Relaxed structures: Ta2O5

Biaxial strain was applied to Ta2O5 in the (010) plane. Positive strain is tensile. The atoms and the rest of the lattice relaxed, so that the only stress is the imposed one.

Ta2O5 (Pmmn), -0.5% biaxial strain in the (010) plane, relaxed in PBE (VASP):
{"group": "Pmmn", "origin": 2, "cell": {"a": 3.85, "b": 13.183, "c": 3.886}, "sites": [["O", "2a", 0.25, 0.25, 0.9968], ["O", "4e", 0.25, 0.1021, 0.4952], ["O", "4e", 0.25, 0.5645, 0.0011], ["Ta", "4e", 0.25, 0.1047, 0.9852]]}

Ta2O5 (Pmmn), -1% biaxial strain in the (010) plane, relaxed in PBE (VASP):
{"group": "Pmmn", "origin": 2, "cell": {"a": 3.831, "b": 13.232, "c": 3.866}, "sites": [["O", "2a", 0.25, 0.25, 0], ["O", "4e", 0.25, 0.1023, 0.5001], ["O", "4e", 0.25, 0.5642, 0], ["Ta", "4e", 0.25, 0.1052, 0.0002]]}

Ta2O5 (Pmmn), -1.5% biaxial strain in the (010) plane, relaxed in PBE (VASP):
{"group": "Cmmm", "cell": {"a": 3.812, "b": 13.276, "c": 3.847}, "sites": [["O", "2a", 0, 0, 0], ["O", "4i", 0, 0.3138, 0], ["O", "4j", 0, 0.1476, 0.5], ["Ta", "4i", 0, 0.1444, 0]]}

Ta2O5 (Pmmn), -1.5% biaxial strain in the (010) plane, other dimensions held, relaxed in PBE (VASP):
{"group": "Cmmm", "cell": {"a": 3.812, "b": 13.126, "c": 3.847}, "sites": [["O", "2a", 0, 0, 0], ["O", "4i", 0, 0.3143, 0], ["O", "4j", 0, 0.1484, 0.5], ["Ta", "4i", 0, 0.1451, 0]]}
